Relaxed structures from a DFT study of Ta on W's site in WO3 (P21/c)

They can include metastable forms and reference structures, such as a clean host or a free molecule. Learned potentials proposed many of the starting structures, and made any amorphous part.

A periodic cell (O48TaW15, charge -1), relaxed in r2SCAN:
64
Lattice="0 -10.3897 0 10.5708 0 0.0118 5.0934 -5.1948 7.7434" pbc="T T T"
O 3.974 -6.826 0.048
O 9.245 -6.831 0.049
O 3.983 -1.661 0.037
O 9.253 -1.658 0.043
Ta 1.253 -9.16 1.634
O 2.458 -10.634 1.651
O 7.688 -10.576 1.701
O 5.024 -10.174 1.682
O 10.245 -10.209 1.661
W 6.532 -9.182 1.665
O 2.422 -5.384 1.685
O 7.712 -5.338 1.689
O 5.032 -4.968 1.682
O 10.306 -4.973 1.68
W 1.252 -3.985 1.662
W 6.536 -3.933 1.68
W 3.88 -11.764 2.21
W 9.253 -11.748 2.22
O 2.831 -7.975 2.217
O 8.065 -7.983 2.211
O 5.495 -7.555 2.186
O 10.74 -7.517 2.194
W 3.951 -6.57 2.217
W 9.193 -6.569 2.222
O 2.799 -2.83 2.225
O 8.073 -2.764 2.206
O 5.466 -2.354 2.171
O 10.772 -2.39 2.204
O 6.493 -9.433 3.832
O 11.777 -9.45 3.85
O 11.776 -4.252 3.842
O 6.496 -4.217 3.847
O 3.872 -11.342 3.922
O 9.195 -11.342 3.934
O 3.898 -6.141 3.925
O 9.153 -6.147 3.931
O 4.886 -13.202 5.528
O 7.606 -12.78 5.514
O 12.871 -12.798 5.544
W 6.451 -9.009 5.538
W 11.736 -9.006 5.545
O 7.59 -7.608 5.54
O 12.879 -7.603 5.537
W 11.739 -3.817 5.546
O 10.192 -13.219 5.572
O 4.904 -8.027 5.556
O 10.188 -8.024 5.55
W 6.449 -3.782 5.569
O 7.957 -5.032 6.049
W 9.133 -11.611 6.081
W 14.417 -11.613 6.084
O 5.355 -10.602 6.074
O 10.641 -10.601 6.088
O 7.953 -10.218 6.059
O 13.236 -10.22 6.069
W 9.132 -6.417 6.08
W 14.419 -6.417 6.085
O 5.35 -5.413 6.059
O 10.643 -5.411 6.076
O 13.236 -5.025 6.069
O 6.411 -13.931 7.599
O 11.696 -13.959 7.696
O 6.416 -8.76 7.694
O 11.693 -8.741 7.701

A periodic cell (O48TaW15, charge +1), relaxed in r2SCAN:
64
Lattice="0 -10.3897 0 10.5708 0 0.0118 5.0934 -5.1948 7.7434" pbc="T T T"
O 9.18 -6.816 0.015
O 9.23 -1.651 0.035
O 3.952 -6.839 0.089
O 0.872 -7.884 0.685
O 2.482 -10.638 1.47
O 5.033 -10.18 1.647
W 6.568 -9.218 1.642
O 5.052 -4.958 1.64
O 10.311 -4.989 1.599
W 1.276 -4.04 1.641
W 6.464 -3.853 1.636
O 7.699 -10.63 1.73
O 10.269 -10.267 1.705
O 7.662 -5.384 1.657
O 2.458 -5.421 1.756
Ta 11.846 -9.304 1.984
O 10.871 -7.453 2.003
O 5.56 -7.549 2.126
W 9.051 -6.479 2.109
O 5.493 -2.335 2.145
W 9.25 -11.82 2.235
W 3.871 -11.747 2.165
O 8.125 -8.021 2.171
W 3.982 -6.637 2.247
O 8.082 -2.854 2.166
O 2.815 -2.811 2.194
O 10.774 -2.436 2.168
O 2.924 -8.065 2.381
O 6.488 -4.272 3.744
O 6.474 -9.419 3.811
O 9.214 -6.183 3.834
O 11.748 -4.247 3.816
O 3.849 -11.326 3.87
O 11.746 -9.516 3.898
O 4.031 -6.14 3.946
O 9.175 -11.46 3.952
W 6.43 -3.856 5.426
O 4.92 -13.227 5.549
O 12.89 -12.814 5.491
W 6.485 -9.027 5.521
O 10.213 -8.009 5.543
O 7.628 -7.625 5.494
O 12.904 -7.616 5.508
W 11.753 -3.83 5.522
O 10.203 -13.221 5.611
W 11.748 -8.971 5.636
O 4.953 -7.99 5.602
O 7.565 -12.881 5.654
O 5.318 -10.595 6.034
O 7.925 -10.278 6.009
O 10.618 -5.405 6.04
O 13.244 -5.054 6.006
W 9.151 -11.643 6.122
W 14.401 -11.614 6.053
O 10.608 -10.587 6.136
O 13.213 -10.225 6.058
W 9.119 -6.413 6.057
W 14.469 -6.406 6.094
O 7.906 -5.037 6.069
O 5.383 -5.322 6.207
O 11.758 -14.013 7.673
O 6.496 -8.814 7.681
O 11.701 -8.691 7.655
O 9.104 -6.876 7.743

A periodic cell (O48TaW15, charge +1, atomic moments summing to 1.7 μB), relaxed in r2SCAN:
64
Lattice="0 -10.3897 0 10.5708 0 0.0118 5.0934 -5.1948 7.7434" pbc="T T T"
O 3.969 -6.827 0.067
O 9.182 -6.794 0.087
O 3.909 -1.603 0.071
O 9.253 -1.643 0.071
O 5.055 -4.997 1.649
O 2.501 -10.601 1.71
O 7.747 -10.542 1.739
O 5.07 -10.221 1.692
O 10.294 -10.239 1.674
Ta 1.253 -9.105 1.728
W 6.533 -9.147 1.685
O 2.455 -5.373 1.708
O 10.324 -5 1.68
W 1.262 -3.995 1.67
W 6.514 -3.911 1.658
O 7.744 -5.317 1.756
O 10.722 -7.542 2.089
O 5.465 -2.379 2.115
W 3.886 -11.77 2.239
W 9.251 -11.748 2.234
O 2.826 -7.973 2.239
O 8.056 -7.964 2.241
O 5.497 -7.573 2.185
W 3.955 -6.561 2.23
W 9.154 -6.528 2.229
O 8.043 -2.753 2.211
O 10.752 -2.427 2.215
O 2.786 -2.812 2.251
O 6.48 -9.429 3.841
O 11.759 -9.424 3.834
O 6.44 -4.192 3.814
O 11.769 -4.246 3.848
O 9.22 -11.362 3.941
O 3.921 -6.159 3.928
O 9.205 -6.174 3.949
O 3.929 -11.395 3.952
O 7.601 -12.786 5.504
W 6.465 -9.011 5.546
W 11.754 -9.005 5.549
O 7.588 -7.6 5.548
O 12.864 -7.596 5.542
W 6.479 -3.802 5.538
W 11.766 -3.817 5.55
O 10.202 -13.231 5.619
O 12.876 -12.789 5.551
O 4.902 -8.043 5.603
O 10.177 -8.032 5.615
O 4.904 -13.225 5.677
O 13.245 -10.197 6.039
O 7.967 -5.014 6.004
W 9.154 -11.617 6.104
W 14.415 -11.595 6.126
O 5.351 -10.605 6.119
O 10.654 -10.6 6.101
O 7.957 -10.228 6.054
W 9.16 -6.444 6.093
W 14.444 -6.421 6.113
O 5.367 -5.423 6.059
O 10.638 -5.422 6.109
O 13.243 -5.028 6.064
O 6.521 -14.013 7.61
O 11.727 -13.967 7.724
O 6.445 -8.766 7.719
O 11.726 -8.763 7.69

A periodic cell (O48TaW15, charge +3), relaxed in r2SCAN:
64
Lattice="0 -10.3897 0 10.5708 0 0.0118 5.0934 -5.1948 7.7434" pbc="T T T"
O 1.195 -8.836 0.022
O 3.822 -6.884 0.072
O 9.283 -6.852 0.095
O 3.966 -1.664 0.056
O 9.19 -1.615 0.078
O 10.739 -9.513 0.6
O 5.006 -4.974 1.537
O 7.709 -5.341 1.635
O 2.503 -10.602 1.675
O 8.003 -10.42 1.743
O 5.171 -10.259 1.667
W 6.531 -9.085 1.677
O 10.319 -4.953 1.689
W 6.512 -3.991 1.659
W 1.216 -3.881 1.666
O 2.418 -5.355 1.775
O 10.767 -2.217 2.035
O 5.454 -7.557 2.074
W 3.941 -11.787 2.246
Ta 1.462 -9.126 2.181
W 3.924 -6.437 2.198
O 2.782 -2.79 2.244
O 5.486 -2.421 2.191
W 9.069 -11.862 2.255
O 8.028 -7.89 2.277
O 10.714 -7.602 2.274
W 9.218 -6.536 2.259
O 2.878 -7.976 2.383
O 8.042 -2.882 2.382
O 6.409 -4.341 3.75
O 6.47 -9.425 3.81
O 11.691 -4.165 3.821
O 9.235 -11.4 3.941
O 3.908 -11.35 3.937
O 3.983 -6.11 3.903
O 9.146 -6.074 3.947
O 11.671 -9.645 3.965
W 6.408 -3.865 5.431
O 7.604 -12.913 5.512
O 12.938 -12.864 5.545
W 6.497 -9.064 5.521
O 12.915 -7.707 5.508
O 7.632 -7.648 5.52
W 11.781 -3.864 5.541
O 4.927 -13.206 5.565
O 4.929 -8.011 5.605
O 10.226 -7.97 5.579
O 10.238 -13.175 5.661
W 11.696 -9.004 5.726
O 7.86 -10.321 5.991
O 13.156 -5.139 5.974
W 9.131 -11.695 6.119
W 14.399 -11.628 6.138
O 5.285 -10.558 6.089
O 13.144 -10.302 6.138
W 14.444 -6.492 6.1
W 9.076 -6.399 6.117
O 5.299 -5.396 6.053
O 10.546 -5.344 6.103
O 7.82 -5.06 6.131
O 10.523 -10.545 6.247
O 11.787 -13.987 7.708
O 6.471 -8.786 7.697
O 11.745 -8.659 7.7

A periodic cell (O48TaW15, atomic moments summing to 0.8 μB), relaxed in r2SCAN:
64
Lattice="0 -10.3897 0 10.5708 0 0.0118 5.0934 -5.1948 7.7434" pbc="T T T"
O 3.976 -6.811 0.042
O 3.936 -1.612 0.041
O 9.262 -1.631 0.039
O 9.21 -6.803 0.051
O 2.446 -10.631 1.682
O 7.691 -10.581 1.704
O 5.018 -10.178 1.677
O 10.247 -10.201 1.669
W 6.535 -9.192 1.661
Ta 1.233 -9.133 1.665
O 2.426 -5.387 1.686
O 7.709 -5.348 1.714
O 5.033 -4.968 1.667
O 10.298 -4.971 1.671
W 1.252 -4.004 1.653
W 6.527 -3.932 1.661
O 10.747 -7.497 2.133
O 5.478 -2.35 2.122
W 3.885 -11.771 2.204
W 9.26 -11.765 2.209
O 2.837 -7.985 2.196
O 8.071 -7.99 2.212
O 5.506 -7.556 2.171
W 3.964 -6.584 2.205
W 9.172 -6.564 2.211
O 2.805 -2.828 2.221
O 8.075 -2.774 2.178
O 10.779 -2.39 2.189
O 6.482 -9.425 3.825
O 11.754 -9.414 3.832
O 6.471 -4.183 3.81
O 11.77 -4.24 3.832
O 3.902 -11.376 3.923
O 9.201 -11.368 3.923
O 3.904 -6.161 3.911
O 9.178 -6.171 3.929
O 7.597 -12.774 5.512
O 12.87 -12.786 5.535
W 6.454 -9.002 5.532
W 11.735 -8.993 5.541
O 7.582 -7.594 5.533
O 12.866 -7.59 5.536
W 6.458 -3.781 5.537
W 11.747 -3.807 5.538
O 4.888 -13.209 5.58
O 10.19 -13.223 5.58
O 4.897 -8.032 5.566
O 10.172 -8.025 5.586
O 7.961 -10.213 6.035
O 13.243 -10.198 6.024
O 5.361 -5.412 6.03
O 7.961 -5.012 5.999
O 13.24 -5.02 6.046
W 9.143 -11.603 6.072
W 14.412 -11.593 6.086
O 5.355 -10.604 6.076
O 10.653 -10.6 6.068
W 9.137 -6.412 6.065
W 14.428 -6.41 6.074
O 10.638 -5.412 6.074
O 6.45 -13.981 7.593
O 11.708 -13.974 7.692
O 6.429 -8.772 7.69
O 11.711 -8.764 7.681

A periodic cell (O48TaW15, charge +2, atomic moments summing to 0.8 μB), relaxed in r2SCAN:
64
Lattice="0 -10.3897 0 10.5708 0 0.0118 5.0934 -5.1948 7.7434" pbc="T T T"
O 1.123 -8.827 0.045
O 3.842 -6.863 0.067
O 9.318 -6.81 0.098
O 3.978 -1.63 0.054
O 9.221 -1.602 0.073
O 10.691 -9.534 0.614
O 4.979 -4.964 1.571
O 2.457 -10.651 1.694
O 7.936 -10.475 1.739
O 5.122 -10.228 1.707
W 6.474 -9.035 1.692
O 7.689 -5.369 1.652
O 10.3 -4.924 1.733
W 6.512 -4.017 1.685
W 1.17 -3.823 1.687
O 2.374 -5.395 1.786
O 10.787 -2.193 2.024
O 5.476 -7.525 2.06
W 3.942 -11.802 2.226
W 9.038 -11.846 2.226
Ta 1.47 -9.139 2.176
O 8.071 -7.937 2.22
W 3.85 -6.413 2.177
O 2.816 -2.844 2.197
O 5.501 -2.407 2.185
O 2.933 -8.038 2.335
O 10.767 -7.567 2.313
W 9.247 -6.573 2.251
O 8.063 -2.904 2.36
O 6.5 -9.394 3.804
O 6.423 -4.309 3.761
O 11.73 -4.133 3.824
O 3.881 -11.392 3.928
O 9.236 -11.405 3.918
O 3.954 -6.143 3.897
O 9.115 -6.115 3.943
O 11.698 -9.619 3.974
W 6.393 -3.83 5.449
O 7.547 -12.848 5.534
W 6.556 -9.095 5.534
O 12.862 -7.648 5.534
O 4.873 -13.248 5.563
O 12.882 -12.809 5.597
O 4.901 -8.055 5.625
O 10.178 -8.014 5.605
O 7.577 -7.596 5.557
W 11.838 -3.891 5.563
O 10.201 -13.22 5.662
W 11.681 -8.978 5.743
O 5.339 -10.611 6.036
O 7.935 -10.265 5.965
O 5.35 -5.435 6.027
O 13.219 -5.091 5.955
W 9.187 -11.734 6.1
W 14.398 -11.597 6.128
O 13.212 -10.232 6.139
W 14.498 -6.53 6.079
W 9.061 -6.362 6.106
O 10.584 -5.387 6.054
O 7.87 -4.987 6.138
O 10.583 -10.594 6.227
O 11.748 -14.016 7.704
O 6.446 -8.819 7.702
O 11.733 -8.683 7.72

A periodic cell (O120TaW39, charge -1), relaxed in r2SCAN:
160
Lattice="5.0934 -10.3897 7.7434 -10.3788 -5.1948 -7.7494 5.4774 -10.3897 -7.7316" pbc="T T T"
Ta -3.65 -14.362 -13.837
O -1.022 -16.572 -11.553
O -3.701 -14.632 -11.63
O -6.321 -11.35 -11.557
O 0.015 -18.398 -9.908
O -2.585 -17.999 -9.942
W -3.738 -14.198 -9.933
W 1.547 -14.195 -9.948
O -5.271 -13.196 -9.913
O 0.014 -13.198 -9.916
O -2.581 -12.802 -9.932
W -1.058 -21.991 -9.399
O -2.232 -20.595 -9.426
W -1.059 -16.798 -9.401
O -4.829 -15.793 -9.398
O 0.456 -15.796 -9.418
O -2.229 -15.405 -9.418
W -6.345 -11.603 -9.402
W -1.059 -11.601 -9.397
O -4.83 -10.598 -9.42
O 0.458 -10.597 -9.403
O -7.519 -10.21 -9.426
O -2.229 -10.21 -9.435
O 1.521 -19.158 -7.784
O -3.768 -13.953 -7.762
O 1.516 -13.951 -7.794
O -3.776 -8.759 -7.804
O -1.132 -22.408 -7.694
O -1.127 -17.215 -7.693
O -6.417 -12.022 -7.696
O -1.14 -12.011 -7.689
O 4.148 -12.039 -7.698
O -6.403 -6.849 -7.712
O -0.083 -20.56 -6.063
W 1.443 -19.573 -6.076
O -0.061 -15.369 -6.055
O 5.21 -15.382 -6.061
W 1.459 -14.345 -6.08
O -5.371 -10.178 -6.08
O -0.095 -10.159 -6.068
O 5.144 -10.218 -6.068
W -3.867 -9.151 -6.091
W 1.441 -9.18 -6.077
O -7.922 -5.45 -6.073
O -5.342 -4.998 -6.06
O 2.615 -20.965 -6.04
O -2.663 -15.757 -6.035
O 2.617 -15.757 -6.045
W -3.84 -14.369 -6.049
O -2.683 -10.552 -6.038
O 2.577 -10.585 -6.032
O -2.313 -18.355 -5.551
O 0.377 -17.97 -5.565
O 2.955 -13.157 -5.559
O 0.352 -12.764 -5.572
O -4.919 -7.579 -5.592
O 0.365 -7.571 -5.56
O 3.008 -23.558 -5.525
O 0.351 -23.13 -5.547
W -1.175 -22.161 -5.522
O 2.967 -18.368 -5.538
W -1.15 -16.961 -5.534
W 4.114 -16.968 -5.523
O -2.328 -13.151 -5.524
O -4.926 -12.771 -5.55
O 5.652 -12.799 -5.541
W -6.453 -11.769 -5.532
W -1.176 -11.754 -5.527
W 4.151 -11.753 -5.522
O -7.588 -8.032 -5.528
O -2.323 -7.967 -5.545
O 2.957 -7.972 -5.538
W -6.499 -6.581 -5.536
W -1.165 -6.578 -5.526
O 1.403 -19.819 -3.92
O -3.884 -14.607 -3.899
O 1.402 -14.604 -3.915
O 6.677 -14.63 -3.904
O -3.897 -9.414 -3.92
O 1.393 -9.414 -3.915
O -3.89 -4.227 -3.923
O 4.096 -21.739 -3.811
O -1.191 -16.558 -3.824
O 4.079 -16.554 -3.814
O 4.084 -11.372 -3.805
O -6.503 -11.335 -3.829
O -1.193 -11.335 -3.818
O -1.206 -6.16 -3.817
W 1.356 -19.393 -2.213
W 6.645 -19.394 -2.198
O -0.173 -18.4 -2.198
O 5.11 -18.395 -2.166
O -2.774 -18 -2.201
O 2.511 -17.998 -2.197
O 7.792 -17.993 -2.186
W -3.929 -14.169 -2.175
W 1.355 -14.198 -2.206
W 6.642 -14.201 -2.199
O -5.472 -13.18 -2.213
O -0.175 -13.196 -2.175
O 5.109 -13.2 -2.169
O -2.761 -12.783 -2.227
O 2.51 -12.804 -2.186
W -3.929 -9.002 -2.214
W 1.356 -9.002 -2.206
O -0.177 -8.002 -2.172
O -2.776 -7.606 -2.2
O 2.511 -7.607 -2.194
W 1.357 -3.807 -2.208
O -0.176 -2.813 -2.183
O -2.779 -2.414 -2.214
O 8.148 -20.597 -1.681
W -1.246 -16.797 -1.667
W 4.035 -16.8 -1.654
O -5.027 -15.799 -1.696
O 0.276 -15.797 -1.676
O 5.551 -15.796 -1.661
O -2.408 -15.411 -1.708
O 2.868 -15.404 -1.689
W -1.249 -11.599 -1.663
W 4.035 -11.604 -1.654
O -5.019 -10.597 -1.676
O 0.272 -10.595 -1.67
O -2.419 -10.204 -1.69
O 2.865 -10.21 -1.693
W -1.253 -6.405 -1.661
O 0.265 -5.403 -1.669
O -2.423 -5.012 -1.693
O -3.958 -13.954 -0.141
O 6.616 -19.15 -0.041
O 1.319 -13.961 -0.049
O 6.604 -13.943 -0.043
O -1.322 -12.014 0.043
O 1.333 -8.75 -0.047
O -1.328 -6.823 0.045
O 1.323 -3.56 -0.043
O 3.958 -17.213 0.053
O 3.955 -12.021 0.053
O 2.431 -15.757 1.691
O 7.702 -15.751 1.686
O 5.022 -15.367 1.682
W 1.247 -14.375 1.66
W 6.536 -14.359 1.665
O 2.419 -10.567 1.691
O -0.263 -10.166 1.662
O 5.021 -10.178 1.693
W 1.253 -9.168 1.66
O 2.406 -5.397 1.682
W 1.25 -3.99 1.661
O 2.782 -13.173 2.2
O 0.199 -12.76 2.173
O 5.464 -12.766 2.189
W -1.341 -11.774 2.214
W 3.925 -11.774 2.214
O 2.776 -7.977 2.21
O 0.174 -7.575 2.175
O 6.497 -14.615 3.829
O 1.204 -9.419 3.825
O 3.877 -11.357 3.92
W 3.844 -11.603 6.078

A periodic cell (O120TaW39, charge +1), relaxed in r2SCAN:
160
Lattice="5.0934 -10.3897 7.7434 -10.3788 -5.1948 -7.7494 5.4774 -10.3897 -7.7316" pbc="T T T"
Ta -3.624 -14.506 -13.491
O -1.047 -16.545 -11.568
O -3.768 -14.676 -11.576
O -6.215 -11.446 -11.613
O -2.595 -12.798 -9.952
O 0.014 -18.389 -9.893
O -2.594 -17.987 -9.934
W 1.529 -14.179 -9.935
O -5.272 -13.201 -9.865
O 0.011 -13.174 -9.903
W -3.743 -14.168 -9.819
O -2.236 -20.578 -9.467
O -7.524 -10.2 -9.504
W -1.08 -21.968 -9.405
W -1.063 -16.801 -9.397
O 0.443 -15.776 -9.429
O -2.239 -15.401 -9.414
W -6.364 -11.582 -9.412
W -1.056 -11.564 -9.39
O -4.845 -10.579 -9.425
O 0.462 -10.577 -9.369
O -2.241 -10.196 -9.435
O -4.851 -15.784 -9.345
O 1.539 -19.161 -7.763
O -3.749 -13.906 -7.81
O 1.504 -13.95 -7.779
O -3.789 -8.762 -7.787
O -1.242 -22.342 -7.688
O -1.119 -17.196 -7.687
O -6.449 -11.978 -7.705
O -1.165 -12.002 -7.692
O 4.105 -12.03 -7.67
O -6.372 -6.861 -7.705
O 1.01 -23.48 -7.043
O -7.903 -5.439 -6.217
O -0.097 -20.526 -6.075
W 1.449 -19.59 -6.06
O -2.699 -15.761 -6.081
O 5.192 -15.378 -6.067
W -3.84 -14.369 -6.096
W 1.438 -14.342 -6.068
O 5.153 -10.253 -6.054
O -5.382 -10.161 -6.057
W -3.857 -9.171 -6.078
W 1.425 -9.187 -6.064
O -5.346 -4.979 -6.053
O 2.6 -20.993 -5.999
O 2.583 -15.763 -6.029
O -0.095 -15.355 -6.042
O -2.703 -10.57 -6.033
O 2.56 -10.592 -6.01
O -0.122 -10.162 -6.029
O 0.428 -23.053 -5.756
W -1.352 -22.05 -5.602
O -2.315 -18.354 -5.555
O -2.336 -13.174 -5.554
O -4.923 -12.762 -5.589
O 0.341 -12.757 -5.562
O -4.912 -7.568 -5.554
O 0.366 -7.555 -5.563
O 2.966 -18.366 -5.521
O 0.371 -17.953 -5.528
W -1.138 -16.959 -5.518
W 4.083 -16.945 -5.512
O 2.93 -13.174 -5.524
O 5.623 -12.811 -5.524
W -6.454 -11.772 -5.527
W -1.188 -11.764 -5.511
W 4.119 -11.769 -5.488
O -7.605 -7.998 -5.535
O -2.322 -7.97 -5.542
O 2.955 -7.989 -5.544
W -6.458 -6.601 -5.537
W -1.172 -6.578 -5.518
O 3.07 -23.617 -5.379
O -3.905 -14.647 -3.974
O 1.386 -19.798 -3.908
O 1.369 -14.595 -3.902
O 6.649 -14.608 -3.904
O -3.901 -9.409 -3.908
O 1.368 -9.407 -3.903
O -3.898 -4.194 -3.911
O 4.122 -21.704 -3.786
O -1.255 -16.518 -3.816
O 4.063 -16.534 -3.806
O -6.47 -11.377 -3.811
O -1.26 -11.401 -3.793
O 4.072 -11.352 -3.783
O -1.21 -6.164 -3.808
W -3.967 -14.255 -2.283
W 1.335 -19.371 -2.204
W 6.621 -19.366 -2.19
O -0.186 -18.361 -2.196
O 5.101 -18.369 -2.156
O -2.787 -17.98 -2.183
O 2.504 -17.987 -2.175
O 7.794 -17.989 -2.194
W 1.338 -14.183 -2.196
W 6.617 -14.181 -2.202
O 2.492 -12.791 -2.183
W -3.929 -9.002 -2.199
W 1.34 -8.989 -2.198
O -0.176 -7.981 -2.151
O -2.774 -7.608 -2.187
O 2.51 -7.604 -2.209
W 1.324 -3.778 -2.197
O -0.182 -2.753 -2.161
O -2.774 -2.389 -2.192
O -5.453 -13.218 -2.119
O -0.198 -13.186 -2.149
O 5.093 -13.181 -2.149
O -2.821 -12.869 -2.071
O 8.14 -20.576 -1.662
O 0.225 -15.764 -1.671
O 5.537 -15.772 -1.651
O 2.842 -15.392 -1.683
O -5.037 -10.593 -1.658
O 0.226 -10.585 -1.657
O -2.454 -10.233 -1.685
O 2.838 -10.201 -1.667
W -1.27 -6.388 -1.652
O 0.246 -5.37 -1.665
O -2.44 -5.001 -1.689
W -1.277 -16.786 -1.647
W 4.016 -16.775 -1.639
O -5.027 -15.739 -1.573
O -2.491 -15.394 -1.591
W -1.269 -11.613 -1.619
W 4.008 -11.589 -1.624
O 6.595 -19.157 -0.026
O 1.327 -13.948 -0.032
O 6.604 -13.933 -0.029
O 1.319 -8.734 -0.034
O 1.326 -3.569 -0.036
O 3.947 -17.183 0.067
O -1.333 -12.012 0.094
O 3.911 -12.013 0.079
O -1.345 -6.807 0.054
O 5.005 -10.144 1.643
O 2.436 -15.735 1.719
O 5.021 -15.336 1.694
W 1.242 -14.361 1.676
W 6.428 -14.202 1.695
O 2.387 -10.548 1.728
O -0.277 -10.145 1.671
W 1.192 -9.111 1.675
O 2.401 -5.384 1.727
W 1.235 -3.989 1.67
O 7.646 -15.732 1.806
O 0.228 -12.726 2.178
O 5.451 -12.687 2.159
W 3.825 -11.684 2.228
O 2.774 -7.972 2.213
O 0.167 -7.546 2.188
O 2.794 -13.149 2.26
W -1.348 -11.794 2.25
O 6.439 -14.547 3.832
O 1.176 -9.405 3.837
O 3.901 -11.282 3.935
W 3.804 -11.586 6.12

A periodic cell (O120TaW39, atomic moments summing to 0.8 μB), relaxed in r2SCAN:
160
Lattice="5.0934 -10.3897 7.7434 -10.3788 -5.1948 -7.7494 5.4774 -10.3897 -7.7316" pbc="T T T"
Ta -3.663 -14.346 -13.79
O -1.012 -16.568 -11.553
O -3.702 -14.631 -11.64
O -6.31 -11.355 -11.561
W 1.547 -14.201 -9.951
O 0.011 -18.4 -9.906
O -2.591 -17.997 -9.942
W -3.739 -14.197 -9.932
O -5.27 -13.2 -9.912
O 0.014 -13.202 -9.918
O -2.582 -12.806 -9.935
W -1.071 -21.981 -9.397
O -2.237 -20.589 -9.436
W -1.06 -16.803 -9.395
O -4.832 -15.795 -9.404
O 0.453 -15.799 -9.414
O -2.23 -15.409 -9.43
W -6.351 -11.604 -9.4
W -1.054 -11.606 -9.399
O -4.832 -10.603 -9.418
O 0.458 -10.598 -9.404
O -7.521 -10.212 -9.432
O -2.231 -10.216 -9.438
O 1.522 -19.159 -7.786
O -3.764 -13.961 -7.78
O 1.512 -13.961 -7.795
O -3.766 -8.772 -7.801
O -1.161 -22.392 -7.692
O -1.133 -17.214 -7.687
O -6.423 -12.02 -7.694
O -1.135 -12.018 -7.693
O 4.147 -12.037 -7.698
O -6.436 -6.816 -7.704
O -0.086 -20.558 -6.066
W 1.443 -19.576 -6.08
O -0.064 -15.379 -6.059
O 5.217 -15.393 -6.068
W -3.84 -14.377 -6.069
W 1.455 -14.359 -6.084
O -5.358 -10.189 -6.078
O -0.082 -10.177 -6.073
O 5.161 -10.228 -6.066
W -3.849 -9.171 -6.091
W 1.44 -9.182 -6.081
O -7.922 -5.439 -6.081
O -5.346 -5.003 -6.06
O 2.614 -20.966 -6.039
O -2.667 -15.764 -6.037
O 2.621 -15.762 -6.048
O -2.671 -10.564 -6.046
O 2.595 -10.577 -6.037
O 0.345 -23.121 -5.592
O -2.317 -18.36 -5.551
O 0.373 -17.973 -5.563
O 2.949 -13.16 -5.56
O -4.922 -12.777 -5.568
O 0.357 -12.779 -5.571
O -4.917 -7.587 -5.595
O 0.358 -7.58 -5.564
O 3.008 -23.554 -5.518
W -1.2 -22.144 -5.529
O 2.963 -18.371 -5.537
W -1.151 -16.97 -5.533
W 4.113 -16.975 -5.523
O -2.326 -13.163 -5.536
O 5.643 -12.809 -5.542
W -6.447 -11.777 -5.533
W -1.168 -11.772 -5.53
W 4.141 -11.763 -5.522
O -7.599 -8.005 -5.53
O -2.328 -7.969 -5.547
O 2.947 -7.966 -5.532
W -6.47 -6.585 -5.533
W -1.167 -6.579 -5.529
O 1.394 -19.816 -3.919
O -3.905 -14.608 -3.925
O 1.399 -14.611 -3.918
O 6.671 -14.625 -3.909
O -3.9 -9.417 -3.925
O 1.389 -9.417 -3.919
O -3.891 -4.23 -3.926
O 4.1 -21.736 -3.812
O -1.195 -16.566 -3.819
O 4.077 -16.558 -3.816
O -6.483 -11.364 -3.823
O -1.192 -11.35 -3.825
O 4.075 -11.374 -3.808
O -1.208 -6.165 -3.821
W 1.361 -19.404 -2.211
W 6.644 -19.394 -2.204
O -0.178 -18.405 -2.17
O 5.11 -18.396 -2.167
O -2.779 -18.002 -2.2
O 2.509 -18.006 -2.197
O 7.794 -17.995 -2.193
W -3.925 -14.183 -2.202
W 1.356 -14.2 -2.211
W 6.632 -14.195 -2.206
O -5.465 -13.196 -2.156
O -0.179 -13.204 -2.176
O 5.1 -13.2 -2.172
O -2.768 -12.792 -2.239
O 2.504 -12.805 -2.189
W -3.931 -9.007 -2.216
W 1.352 -9.003 -2.212
O -0.18 -8.007 -2.176
O -2.779 -7.612 -2.204
O 2.509 -7.61 -2.197
W 1.349 -3.811 -2.211
O -0.181 -2.818 -2.185
O -2.78 -2.419 -2.212
O 8.146 -20.599 -1.684
W -1.245 -16.81 -1.677
W 4.034 -16.801 -1.656
O -5.026 -15.807 -1.709
O 0.265 -15.802 -1.676
O 5.547 -15.793 -1.664
O -2.412 -15.406 -1.73
O 2.86 -15.41 -1.692
W -1.25 -11.604 -1.666
W 4.03 -11.601 -1.656
O -5.026 -10.599 -1.674
O 0.267 -10.598 -1.674
O -2.425 -10.213 -1.7
O 2.86 -10.21 -1.694
W -1.255 -6.411 -1.661
O 0.262 -5.408 -1.672
O -2.426 -5.019 -1.695
O -3.901 -14 -0.136
O 1.328 -8.752 -0.051
O 6.613 -19.15 -0.042
O 1.317 -13.964 -0.05
O 6.599 -13.944 -0.043
O -1.325 -12.016 0.041
O -1.331 -6.83 0.044
O 1.322 -3.568 -0.044
O 3.957 -17.213 0.052
O 3.952 -12.02 0.05
O 2.428 -15.758 1.69
O 7.696 -15.748 1.695
O 5.018 -15.37 1.679
W 1.251 -14.371 1.659
W 6.523 -14.349 1.665
O 2.418 -10.566 1.688
O -0.265 -10.169 1.658
O 5.019 -10.182 1.675
W 1.25 -9.167 1.655
O 2.425 -5.38 1.697
W 1.246 -3.991 1.66
O 2.779 -13.175 2.194
O 0.199 -12.764 2.171
O 5.46 -12.766 2.184
W -1.338 -11.771 2.214
W 3.919 -11.769 2.208
O 2.772 -7.974 2.204
O 0.172 -7.581 2.175
O 6.49 -14.614 3.826
O 1.202 -9.42 3.821
O 3.872 -11.359 3.913
W 3.841 -11.605 6.078
